Relaxed structures: Cd3HgSe2Te2

Superlattices of Cd3HgSe2Te2 and Cd3HgS2Te2 were built with (0001) interfaces. Each has n planes of Se and then n of S, and n was varied. Each stands free: its atoms and lattice relaxed, so the two kinds of layer share one in-plane lattice. The two pure crystals are given unstrained, in the same structure.

Cd3HgSeSTe2 (P3m1), 2 + 2 superlattice, relaxed in PBEsol (VASP):
{"group": "P3m1", "cell": {"a": 4.407, "c": 28.905}, "sites": [["Cd", "1a", 0, 0, 0.3696], ["Cd", "1a", 0, 0, 0.8698], ["Cd", "1c", "2/3", "1/3", 0.0048], ["Cd", "1c", "2/3", "1/3", 0.2604], ["Cd", "1c", "2/3", "1/3", 0.5048], ["Cd", "1c", "2/3", "1/3", 0.7509], ["Hg", "1a", 0, 0, 0.1243], ["Hg", "1a", 0, 0, 0.615], ["S", "1a", 0, 0, 0.2821], ["S", "1a", 0, 0, 0.5269], ["Se", "1a", 0, 0, 0.0326], ["Se", "1a", 0, 0, 0.7786], ["Te", "1c", "2/3", "1/3", 0.1624], ["Te", "1c", "2/3", "1/3", 0.4072], ["Te", "1c", "2/3", "1/3", 0.6533], ["Te", "1c", "2/3", "1/3", 0.9074]]}
